Crystal record: FeCoNi2 (Pmmm)

The starting structure is that of FePd (P4/mmm), with half of the Fe replaced by Co and Pd replaced by Ni in one ordered arrangement. The last PBEsol run on this cell left a force of 0.54 eV/Å and a stress of 9.8 GPa, so it isn't at rest in the electronic state that this run found. That state may be a false one, with values that are far off.

Quantum ESPRESSO relaxed the cell in PBEsol, with GBRV 1.5 ultrasoft PBEsol pseudopotentials, cutoffs of 45 Ry for the orbitals and 360 Ry for the density, and Gaussian smearing of 0.1 eV. That geometry also served for PBE (VASP). A copy was also relaxed with the machine-learned potential MACE-MPA-0.

Computing times, on virtual CPUs of a shared server
Method | k-points | One run
PBEsol (Quantum ESPRESSO) | 15×10×8 | 6.3 min on 8 CPUs
PBE (VASP) | 15×10×8 | not given
MACE-MPA-0 | n/a | under 1 s on 1 CPU
One run is the wall time to compute the 4-atom cell from scratch, at fixed geometry with those k-points, plus any analysis of its bands, orbitals and charges, which differs between methods.

The density of states is a broadened average over interpolated bands, and can be 20% or more from the value at the Fermi level itself. The Fermi velocity is from interpolated bands, which at times puts it 10 to 20% too low. Bulk FeCoNi2 was computed with parallel spins. At its relaxed geometry under PBEsol, the lower of two antiparallel starts ends about 60 meV per magnetic atom higher, and no other order was tried.

The crystal is orthorhombic (Pmmm). Its primitive cell in POSCAR format:
FeCoNi2
1.0
2.4182 0 0
0 3.4557 0
0 0 4.8289
Fe Co Ni
1 1 2
Direct
0 0 0.5
0 0 0
0.5 0.5 0.2521
0.5 0.5 0.7479

Property | PBEsol | MACE-MPA-0 | PBE
Formation energy (eV/atom) | 0.096 | −0.041 | n/a
Spin moment per atom (μB) | 0.71 | n/a | 1.37
Volume per atom (Å³) | 10.09 | 11.21 | n/a
Bulk modulus (GPa) | n/a | 202 | n/a
Density of states at E_F (states/eV per atom) | 1.82 | n/a | 0.89
Mean Fermi velocity (10⁵ m/s) | 1.7 | n/a | 2.8

It has no band gap in PBEsol, and the states at the Fermi level are mainly Co d and Ni d.

At 0 K, MACE-MPA-0 finds no imaginary vibration in a supercell of 64 atoms. In PBEsol it is unstable against its elements.